Orthorhombic Au3Sb from first principles

This crystal was derived from Ag3Sb (Pmm2) by replacing Ag by Au, then relaxing it anew from a structure of space group Pmmn.

How was it computed?
We optimised the atoms and lattice with plane-wave PBEsol, keeping the symmetry. For comparison we relaxed it with the machine-learned potential PET-OMat-S.

Computing times, on virtual CPUs of a shared Intel Xeon (Granite Rapids) server
Method | k-points | One run
PBEsol | 8×6×7 | 2.6 min on 1 CPU
PET-OMat-S | n/a | under 1 s on 1 CPU
One run is the wall time to compute the 8-atom cell from scratch, at fixed geometry with those k-points, plus any analysis of its bands, orbitals and charges, which differs between methods.

A machine-learned potential finds that this structure, once disturbed, distorts and gains at least 14 meV per atom. The density of states is a broadened average over interpolated bands, and can be 20% or more from the value at the Fermi level itself.

Where are the atoms?
The crystal is orthorhombic, Pmmn (No. 59, origin choice 1), with a = 4.774 Å, b = 5.822 Å, c = 5.465 Å. Its sites are Au 2b (1/2, 0, 0.301), 4e (0, 0.252, 0.157); Sb 2a (0, 0, 0.633).

What does the calculation predict?
Property | PBEsol | PET-OMat-S
Formation energy (eV/atom) | 0.043 | 0.017
Volume per atom (Å³) | 18.99 | 20.26
Density of states at E_F (states/eV per atom) | 0.33 | n/a

It has no band gap in PBEsol.

What is known of its stability?
At 0 K, PET-OMat-S finds a vibration that is very soft or unstable. In PBEsol it is unstable against its elements.